Relaxed structures: Co3Si

A uniaxial stress strained Co3Si along [0001]. Positive strain is tensile. The atoms and the rest of the lattice relaxed, so that the only stress is the imposed one.

Co3Si (P63/mmc), relaxed in BEEF-vdW (VASP):
{"group": "P6_3/mmc", "cell": {"a": 4.955, "c": 3.956}, "sites": [["Co", "6h", 0.1666, 0.3333, 0.75], ["Si", "2c", "1/3", "2/3", 0.25]]}

Co3Si (P63/mmc), +1% uniaxial strain along [0001], relaxed in r2SCAN (our DFT code):
{"group": "P6_3/mmc", "cell": {"a": 4.881, "c": 3.948}, "sites": [["Co", "6h", 0.1663, 0.3327, 0.75], ["Si", "2c", "1/3", "2/3", 0.25]]}

Co3Si (P63/mmc), +1% uniaxial strain along [0001], relaxed in PBEsol (our DFT code):
{"group": "P6_3/mmc", "cell": {"a": 4.878, "c": 3.943}, "sites": [["Co", "6h", 0.1663, 0.3327, 0.75], ["Si", "2c", "1/3", "2/3", 0.25]]}

Co3Si (P63/mmc), +1% uniaxial strain along [0001], relaxed in BEEF-vdW (VASP):
{"group": "P6_3/mmc", "cell": {"a": 4.944, "c": 3.996}, "sites": [["Co", "6h", 0.1665, 0.3331, 0.75], ["Si", "2c", "1/3", "2/3", 0.25]]}

Co3Si (P63/mmc), +1% uniaxial strain along [0001], relaxed in HSE06 (our DFT code):
{"group": "P6_3/mmc", "cell": {"a": 4.854, "c": 3.934}, "sites": [["Co", "6h", 0.1665, 0.333, 0.75], ["Si", "2c", "1/3", "2/3", 0.25]]}

Co3Si (P63/mmc), +2% uniaxial strain along [0001], relaxed in r2SCAN (our DFT code):
{"group": "P6_3/mmc", "cell": {"a": 4.871, "c": 3.987}, "sites": [["Co", "6h", 0.1663, 0.3325, 0.75], ["Si", "2c", "1/3", "2/3", 0.25]]}

Co3Si (P63/mmc), +2% uniaxial strain along [0001], relaxed in PBEsol (our DFT code):
{"group": "P6_3/mmc", "cell": {"a": 4.867, "c": 3.982}, "sites": [["Co", "6h", 0.1663, 0.3325, 0.75], ["Si", "2c", "1/3", "2/3", 0.25]]}

Co3Si (P63/mmc), +2% uniaxial strain along [0001], relaxed in BEEF-vdW (VASP):
{"group": "P6_3/mmc", "cell": {"a": 4.933, "c": 4.036}, "sites": [["Co", "6h", 0.1665, 0.3329, 0.75], ["Si", "2c", "1/3", "2/3", 0.25]]}

Co3Si (P63/mmc), +2% uniaxial strain along [0001], relaxed in HSE06 (our DFT code):
{"group": "P6_3/mmc", "cell": {"a": 4.845, "c": 3.973}, "sites": [["Co", "6h", 0.1664, 0.3327, 0.75], ["Si", "2c", "1/3", "2/3", 0.25]]}

Co3Si (P63/mmc), +3% uniaxial strain along [0001], relaxed in r2SCAN (our DFT code):
{"group": "P6_3/mmc", "cell": {"a": 4.861, "c": 4.026}, "sites": [["Co", "6h", 0.1662, 0.3323, 0.75], ["Si", "2c", "1/3", "2/3", 0.25]]}

Co3Si (P63/mmc), +3% uniaxial strain along [0001], relaxed in PBEsol (our DFT code):
{"group": "P6_3/mmc", "cell": {"a": 4.857, "c": 4.021}, "sites": [["Co", "6h", 0.1662, 0.3324, 0.75], ["Si", "2c", "1/3", "2/3", 0.25]]}

Co3Si (P63/mmc), +3% uniaxial strain along [0001], relaxed in BEEF-vdW (VASP):
{"group": "P6_3/mmc", "cell": {"a": 4.924, "c": 4.075}, "sites": [["Co", "6h", 0.1664, 0.3328, 0.75], ["Si", "2c", "1/3", "2/3", 0.25]]}

Co3Si (P63/mmc), +3% uniaxial strain along [0001], relaxed in HSE06 (our DFT code):
{"group": "P6_3/mmc", "cell": {"a": 4.836, "c": 4.012}, "sites": [["Co", "6h", 0.1663, 0.3325, 0.75], ["Si", "2c", "1/3", "2/3", 0.25]]}

Co3Si (P63/mmc), +3% uniaxial strain along [0001], other dimensions held, relaxed in r2SCAN (our DFT code):
{"group": "P6_3/mmc", "cell": {"a": 4.892, "c": 4.026}, "sites": [["Co", "6h", 0.1662, 0.3324, 0.75], ["Si", "2c", "1/3", "2/3", 0.25]]}

Co3Si (P63/mmc), +3% uniaxial strain along [0001], other dimensions held, relaxed in PBEsol (our DFT code):
{"group": "P6_3/mmc", "cell": {"a": 4.889, "c": 4.021}, "sites": [["Co", "6h", 0.1662, 0.3324, 0.75], ["Si", "2c", "1/3", "2/3", 0.25]]}

Co3Si (P63/mmc), +3% uniaxial strain along [0001], other dimensions held, relaxed in BEEF-vdW (VASP):
{"group": "P6_3/mmc", "cell": {"a": 4.955, "c": 4.075}, "sites": [["Co", "6h", 0.1664, 0.3328, 0.75], ["Si", "2c", "1/3", "2/3", 0.25]]}

Co3Si (P63/mmc), +3% uniaxial strain along [0001], other dimensions held, relaxed in HSE06 (our DFT code):
{"group": "P6_3/mmc", "cell": {"a": 4.865, "c": 4.012}, "sites": [["Co", "6h", 0.1663, 0.3326, 0.75], ["Si", "2c", "1/3", "2/3", 0.25]]}
